Relaxed structures: Ba2MnZnO2SeS

In Ba2MnZnO2SeS, the spins of the Mn atoms were started parallel, alternating in sign from one plane of Mn to the next, or absent. The atoms, the lattice and the sizes of the moments relaxed in each state.

Ba2MnZnO2SeS (P3m1), spins ferromagnetic, relaxed in r2SCAN (VASP):
{"group": "P3m1", "cell": {"a": 4.159, "c": 24.263}, "sites": [["Ba", "1a", 0, 0, 0.5069], ["Ba", "1a", 0, 0, 0.9961], ["Ba", "1b", "1/3", "2/3", 0.2492], ["Ba", "1b", "1/3", "2/3", 0.7497], ["Mn", "1c", "2/3", "1/3", 0.3636], ["Mn", "1c", "2/3", "1/3", 0.8639], ["O", "1c", "2/3", "1/3", 0.0305], ["O", "1c", "2/3", "1/3", 0.2842], ["O", "1c", "2/3", "1/3", 0.5412], ["O", "1c", "2/3", "1/3", 0.7845], ["S", "1a", 0, 0, 0.65], ["S", "1b", "1/3", "2/3", 0.8955], ["Se", "1a", 0, 0, 0.1446], ["Se", "1b", "1/3", "2/3", 0.4024], ["Zn", "1c", "2/3", "1/3", 0.1084], ["Zn", "1c", "2/3", "1/3", 0.6188]]}

Ba2MnZnO2SeS (P3m1), spins ferromagnetic, relaxed in PBEsol (VASP):
{"group": "P3m1", "cell": {"a": 4.124, "c": 23.769}, "sites": [["Ba", "1a", 0, 0, 0.5064], ["Ba", "1a", 0, 0, 0.9949], ["Ba", "1b", "1/3", "2/3", 0.2497], ["Ba", "1b", "1/3", "2/3", 0.7504], ["Mn", "1c", "2/3", "1/3", 0.364], ["Mn", "1c", "2/3", "1/3", 0.8645], ["O", "1c", "2/3", "1/3", 0.0292], ["O", "1c", "2/3", "1/3", 0.2842], ["O", "1c", "2/3", "1/3", 0.5406], ["O", "1c", "2/3", "1/3", 0.7848], ["S", "1a", 0, 0, 0.6511], ["S", "1b", "1/3", "2/3", 0.8943], ["Se", "1a", 0, 0, 0.1454], ["Se", "1b", "1/3", "2/3", 0.4018], ["Zn", "1c", "2/3", "1/3", 0.1085], ["Zn", "1c", "2/3", "1/3", 0.6197]]}

Ba2MnZnO2SeS (P3m1), spins alternating (0001) planes, relaxed in r2SCAN (VASP):
{"group": "P3m1", "cell": {"a": 4.159, "c": 24.263}, "sites": [["Ba", "1a", 0, 0, 0.5068], ["Ba", "1a", 0, 0, 0.9961], ["Ba", "1b", "1/3", "2/3", 0.2492], ["Ba", "1b", "1/3", "2/3", 0.7496], ["Mn", "1c", "2/3", "1/3", 0.3637], ["Mn", "1c", "2/3", "1/3", 0.8639], ["O", "1c", "2/3", "1/3", 0.0306], ["O", "1c", "2/3", "1/3", 0.2843], ["O", "1c", "2/3", "1/3", 0.5411], ["O", "1c", "2/3", "1/3", 0.7845], ["S", "1a", 0, 0, 0.65], ["S", "1b", "1/3", "2/3", 0.8955], ["Se", "1a", 0, 0, 0.1447], ["Se", "1b", "1/3", "2/3", 0.4024], ["Zn", "1c", "2/3", "1/3", 0.1084], ["Zn", "1c", "2/3", "1/3", 0.6187]]}

Ba2MnZnO2SeS (P3m1), spins alternating (0001) planes, relaxed in PBEsol (VASP):
{"group": "P3m1", "cell": {"a": 4.124, "c": 23.768}, "sites": [["Ba", "1a", 0, 0, 0.5064], ["Ba", "1a", 0, 0, 0.9949], ["Ba", "1b", "1/3", "2/3", 0.2497], ["Ba", "1b", "1/3", "2/3", 0.7504], ["Mn", "1c", "2/3", "1/3", 0.364], ["Mn", "1c", "2/3", "1/3", 0.8645], ["O", "1c", "2/3", "1/3", 0.0291], ["O", "1c", "2/3", "1/3", 0.2842], ["O", "1c", "2/3", "1/3", 0.5406], ["O", "1c", "2/3", "1/3", 0.7848], ["S", "1a", 0, 0, 0.6511], ["S", "1b", "1/3", "2/3", 0.8943], ["Se", "1a", 0, 0, 0.1454], ["Se", "1b", "1/3", "2/3", 0.4018], ["Zn", "1c", "2/3", "1/3", 0.1085], ["Zn", "1c", "2/3", "1/3", 0.6197]]}

Ba2MnZnO2SeS (P3m1), no spin, relaxed in r2SCAN (VASP):
{"group": "P3m1", "cell": {"a": 4.033, "c": 24.062}, "sites": [["Ba", "1a", 0, 0, 0.5012], ["Ba", "1a", 0, 0, 0.9905], ["Ba", "1b", "1/3", "2/3", 0.2529], ["Ba", "1b", "1/3", "2/3", 0.7534], ["Mn", "1c", "2/3", "1/3", 0.366], ["Mn", "1c", "2/3", "1/3", 0.8667], ["O", "1c", "2/3", "1/3", 0.0298], ["O", "1c", "2/3", "1/3", 0.2908], ["O", "1c", "2/3", "1/3", 0.5403], ["O", "1c", "2/3", "1/3", 0.7911], ["S", "1a", 0, 0, 0.6518], ["S", "1b", "1/3", "2/3", 0.8881], ["Se", "1a", 0, 0, 0.1471], ["Se", "1b", "1/3", "2/3", 0.393], ["Zn", "1c", "2/3", "1/3", 0.1082], ["Zn", "1c", "2/3", "1/3", 0.6187]]}

Ba2MnZnO2SeS (P3m1), no spin, relaxed in PBEsol (VASP):
{"group": "P3m1", "cell": {"a": 3.978, "c": 23.816}, "sites": [["Ba", "1a", 0, 0, 0.5006], ["Ba", "1a", 0, 0, 0.99], ["Ba", "1b", "1/3", "2/3", 0.2537], ["Ba", "1b", "1/3", "2/3", 0.7532], ["Mn", "1c", "2/3", "1/3", 0.3673], ["Mn", "1c", "2/3", "1/3", 0.8658], ["O", "1c", "2/3", "1/3", 0.03], ["O", "1c", "2/3", "1/3", 0.2918], ["O", "1c", "2/3", "1/3", 0.5396], ["O", "1c", "2/3", "1/3", 0.7902], ["S", "1a", 0, 0, 0.6522], ["S", "1b", "1/3", "2/3", 0.8862], ["Se", "1a", 0, 0, 0.1491], ["Se", "1b", "1/3", "2/3", 0.3917], ["Zn", "1c", "2/3", "1/3", 0.1091], ["Zn", "1c", "2/3", "1/3", 0.6189]]}
